Relaxed structures: InSb3Se2Te4

In InSb3Se2Te4, one Se atom in 6 (next to 1 In and 2 Sb) was replaced by P or S. All runs used one cell of 30 atoms, in which the atoms and the lattice relaxed.

InSb3Se2Te4 (P1), relaxed in PBE+D3(BJ) (VASP):
30
Lattice="0.8427 -4.2103 -7.1575 9.8909 2.1111 -0.0578 -0.8578 -8.387 7.136" pbc="T T T"
Sb 8.47 -2.095 -4.994
Se 4.017 -4.215 -4.393
Te 0.472 -6.31 -3.528
Te 0.477 -2.111 -3.521
Se 6.686 -6.286 -2.849
Se 6.691 -2.087 -2.842
In 2.254 -8.405 -2.254
In 2.259 -4.206 -2.247
Sb 8.043 -8.374 -1.5
Sb 8.048 -4.174 -1.493
Sb 8.053 0.025 -1.486
Te 3.734 -10.505 -0.885
Te 3.739 -6.306 -0.877
Te 3.744 -2.106 -0.87
Te -0.003 -8.396 -0.027
Te 0.002 -4.196 -0.019
Te 6.045 -8.377 0.766
Te 6.05 -4.178 0.773
Te 6.055 0.021 0.78
Sb 1.867 -10.505 1.417
Sb 1.872 -6.306 1.424
Sb 1.877 -2.107 1.432
Sb 7.617 -6.283 2.149
Sb 7.622 -2.084 2.156
Se 3.165 -8.403 2.75
Se 3.17 -4.204 2.757
Te -0.376 -6.299 3.622
Se 5.838 -6.275 4.301
In 1.406 -8.394 4.896
Te -0.851 -8.384 7.124

P substituting for Se (next to 1 In and 2 Sb) in InSb3Se2Te4 (P1), 1 in 6, relaxed in PBE+D3(BJ) (VASP):
30
Lattice="0.773 -4.1641 -7.2039 9.7871 2.086 0.0228 -0.7875 -8.2865 7.1779" pbc="T T T"
Sb 8.282 -2.075 -4.943
P 4.026 -4.176 -4.472
Te 0.433 -6.228 -3.553
Te 0.427 -2.115 -3.536
Se 6.553 -6.234 -2.838
Se 6.554 -2.034 -2.805
In 2.419 -4.15 -2.386
In 2.185 -8.297 -2.225
Sb 7.881 -8.251 -1.466
Sb 8.02 -4.117 -1.384
Sb 7.929 0.022 -1.421
Te 3.712 -10.392 -0.895
Te 3.756 -2.065 -0.851
Te 3.728 -6.231 -0.848
Te 0.008 -4.14 -0.067
Te 9.757 -6.222 -0.015
Te 5.923 -8.281 0.838
Te 5.969 -4.134 0.86
Te 5.922 0.022 0.871
Sb 1.828 -6.205 1.435
Sb 1.965 -10.507 1.494
Sb 1.974 -1.952 1.504
Sb 7.535 -6.224 2.243
Sb 7.565 -2.051 2.231
Se 3.136 -8.334 2.801
Se 3.147 -4.158 2.819
Te -0.375 -6.227 3.638
Se 5.758 -6.206 4.375
In 1.395 -8.318 4.955
Te -0.784 -8.28 7.148

S substituting for Se (next to 1 In and 2 Sb) in InSb3Se2Te4 (P1), 1 in 6, relaxed in PBE+D3(BJ) (VASP):
30
Lattice="0.84 -4.2033 -7.1484 9.8804 2.1031 -0.0533 -0.8505 -8.3684 7.1248" pbc="T T T"
Sb 8.463 -2.098 -4.977
S 3.871 -4.201 -4.458
Te 0.483 -6.289 -3.508
Te 0.475 -2.113 -3.494
Se 6.682 -6.257 -2.843
Se 6.672 -2.103 -2.831
In 2.33 -4.193 -2.317
In 2.263 -8.398 -2.239
Sb 8.028 -8.348 -1.496
Sb 8.032 -4.18 -1.482
Sb 8.019 0.011 -1.468
Te 3.744 -10.493 -0.863
Te 3.754 -6.284 -0.892
Te 3.75 -2.104 -0.872
Te 0.009 -8.385 -0.016
Te 0.017 -4.174 -0.019
Te 6.04 -8.36 0.771
Te 6.051 -4.17 0.79
Te 6.037 0.009 0.808
Sb 1.864 -10.524 1.433
Sb 1.882 -6.283 1.419
Sb 1.856 -2.084 1.432
Sb 7.654 -2.077 2.143
Sb 7.618 -6.275 2.16
Se 3.179 -8.392 2.737
Se 3.172 -4.184 2.759
Te -0.36 -6.287 3.62
Se 5.825 -6.26 4.304
In 1.434 -8.373 4.875
Te 9.025 -6.264 7.053
